Relaxed structures: Mg2CdZnO4

A uniaxial stress strained Mg2CdZnO4 along [110]. Positive strain is tensile. The atoms and the rest of the lattice relaxed, so that the only stress is the imposed one.

Mg2CdZnO4 (P4mm), -0.8% uniaxial strain along [110], relaxed in PBEsol (VASP):
{"group": "Cmm2", "cell": {"a": 4.358, "b": 4.403, "c": 8.816}, "sites": [["Cd", "2b", 0, 0.5, 0.2474], ["Mg", "2a", 0, 0, 0.5092], ["Mg", "2b", 0, 0.5, 0.7486], ["O", "2a", 0, 0, 0.2607], ["O", "2a", 0, 0, 0.7492], ["O", "2b", 0, 0.5, 0.5183], ["O", "2b", 0, 0.5, 0.983], ["Zn", "2a", 0, 0, 0.9835]]}

Mg2CdZnO4 (P4mm), +0.8% uniaxial strain along [110], relaxed in PBEsol (VASP):
{"group": "Cmm2", "cell": {"a": 4.384, "b": 4.429, "c": 8.756}, "sites": [["Cd", "2b", 0, 0.5, 0.7522], ["Mg", "2a", 0, 0, 0.4908], ["Mg", "2b", 0, 0.5, 0.2505], ["O", "2a", 0, 0, 0.2508], ["O", "2a", 0, 0, 0.7423], ["O", "2b", 0, 0.5, 0.0166], ["O", "2b", 0, 0.5, 0.4823], ["Zn", "2a", 0, 0, 0.0146]]}

Mg2CdZnO4 (P4mm), +1.6% uniaxial strain along [110], relaxed in PBEsol (VASP):
{"group": "Cmm2", "cell": {"a": 4.373, "b": 4.464, "c": 8.732}, "sites": [["Cd", "2b", 0, 0.5, 0.7521], ["Mg", "2a", 0, 0, 0.4908], ["Mg", "2b", 0, 0.5, 0.2502], ["O", "2a", 0, 0, 0.2508], ["O", "2a", 0, 0, 0.7432], ["O", "2b", 0, 0.5, 0.0164], ["O", "2b", 0, 0.5, 0.4825], ["Zn", "2a", 0, 0, 0.014]]}

Mg2CdZnO4 (P4mm), +1.6% uniaxial strain along [110], other dimensions held, relaxed in PBEsol (VASP):
{"group": "Cmm2", "cell": {"a": 4.394, "b": 4.464, "c": 8.783}, "sites": [["Cd", "2b", 0, 0.5, 0.7522], ["Mg", "2a", 0, 0, 0.4907], ["Mg", "2b", 0, 0.5, 0.2504], ["O", "2a", 0, 0, 0.2507], ["O", "2a", 0, 0, 0.7423], ["O", "2b", 0, 0.5, 0.0166], ["O", "2b", 0, 0.5, 0.4821], ["Zn", "2a", 0, 0, 0.015]]}
